Trigonal LaLuAu2O6 from first principles

LaLuAu2O6 was derived from LaCuO3 (R-3c) by replacing 50% of the La by Lu in an ordered pattern, then replacing Cu by Au.

Method
r2SCAN: meta-GGA DFT (VASP), gave the structure
SevenNet-l3i5: machine-learned potential, relaxed for itself
BEEF-vdW: plane-wave DFT (VASP), relaxed for itself

Computing times, on virtual CPUs of a shared Intel Xeon server
Method | k-points | One run
r2SCAN (VASP) | 6×6×6 | not given
r2SCAN (GPAW) | 6×6×6 | 6.5 min on 8 CPUs
BEEF-vdW (VASP) | 6×6×6 | not given
MS2 (VASP) | 6×6×6 | not given
HSE06 (VASP) | 3×3×3 | not given
SevenNet-l3i5 | n/a | under 1 s on 1 CPU
One run is the wall time to compute the 10-atom cell from scratch, at fixed geometry with those k-points, plus any analysis of its bands, orbitals and charges, which differs between methods.

A machine-learned potential finds that this structure, once disturbed, distorts and gains at least 269 meV per atom. BEEF-vdW is a GGA with nonlocal correlation for dispersion forces, fitted with surface chemistry in mind.

Structure
data_LaLuAu2O6
_symmetry_space_group_name_H-M 'R32'
_symmetry_Int_Tables_number 155
_cell_length_a 5.903
_cell_length_b 5.903
_cell_length_c 13.252
_cell_angle_alpha 90
_cell_angle_beta 90
_cell_angle_gamma 120
loop_
_atom_site_label
_atom_site_fract_x
_atom_site_fract_y
_atom_site_fract_z
O1 0 0.3672 0
O2 0 0.6001 0.5
Au1 0 0 0.2522
Lu1 0 0 0
La1 0 0 0.5

La has 3 O at 2.36 Å; Lu has 3 O at 2.17 Å; Au has 6 O at 2.13 to 2.16 Å.

Stability
At 0 K, SevenNet-l3i5 finds it unstable, with imaginary vibration at the zone centre (down to 208i cm⁻¹).

Properties
Formation energy (eV/atom): r2SCAN gives −1.743, SevenNet-l3i5 gives −1.583, BEEF-vdW gives −1.578
Volume per atom (Å³): r2SCAN gives 13.33, SevenNet-l3i5 gives 13.57, BEEF-vdW gives 13.98

It has no band gap in r2SCAN.